Y5LiS8 (I-4)

Y5LiS8 was derived from La5AgS8 (I-4) by replacing Ag by Li, then replacing La by Y.

We optimised the atoms and lattice with plane-wave r2SCAN in our DFT code, keeping the symmetry. For comparison we relaxed it with the hybrid HSE06 (VASP) and PBEsol (our DFT code).

Computing times, on virtual CPUs of a shared AMD EPYC server
Method | k-points | One run
r2SCAN (our DFT code) | 4×4×4 | 40 s on 1 CPU
PBEsol (our DFT code) | 4×4×4 | 38 s on 1 CPU
r2SCAN+SOC (our DFT code) | 4×4×4 | 48 s on 2 CPUs
DD-r2SCANH (VASP) | 2×2×2 | not given
HSE06 (VASP) | 2×2×2 | not given
One run is the wall time to compute the 14-atom cell from scratch, at fixed geometry with those k-points, plus any analysis of its bands, orbitals and charges, which differs between methods. One run of DD-r2SCANH (VASP) leaves out the run for its permittivity. Semilocal runs correct the energies, forces and stresses of HSE06 (VASP) for a coarse k-mesh, and a single run's time leaves them out.

The formation energy's elemental references include the S8 molecule. The HSE06 k-mesh is coarse, which can put its gap about 0.05 eV off.

The crystal is tetragonal (I-4). Its primitive cell in extended XYZ format, in Å:
14
Lattice="-4.1466 4.1466 4.1754 4.1466 -4.1466 4.1754 4.1466 4.1466 -4.1754" pbc="T T T"
S 3.578 -1.529 4.618
S 1.529 3.578 3.733
S 0.568 5.675 0.442
S 2.618 0.568 -0.442
S -0.586 1.539 5.709
S 2.608 3.561 -1.533
S 4.732 2.608 1.533
S 1.539 0.586 2.642
Li 0 0 0
Y 4.147 0 2.088
Y -1.1 2.104 3.096
Y 2.043 3.047 1.08
Y 5.246 2.043 -1.08
Y 2.104 1.1 5.255

Property | Method and value
Band gap (eV) | r2SCAN gives 2.40, HSE06 gives 2.92, PBEsol gives 1.87
Formation energy (eV/atom) | r2SCAN gives −2.317, HSE06 gives −2.210, PBEsol gives −2.099
Volume per atom (Å³) | r2SCAN gives 20.51, HSE06 gives 20.21, PBEsol gives 19.53
Mean static permittivity | PBEsol gives 27.8
Bulk modulus (GPa) | PBEsol gives 80

In r2SCAN the gap is direct; the valence edge is mainly S p; the conduction edge is mainly Y d. mBEEF in the program VASP has no result, as it relaxes the crystal to another structure.

At 0 K, r2SCAN finds no imaginary vibration at the zone centre.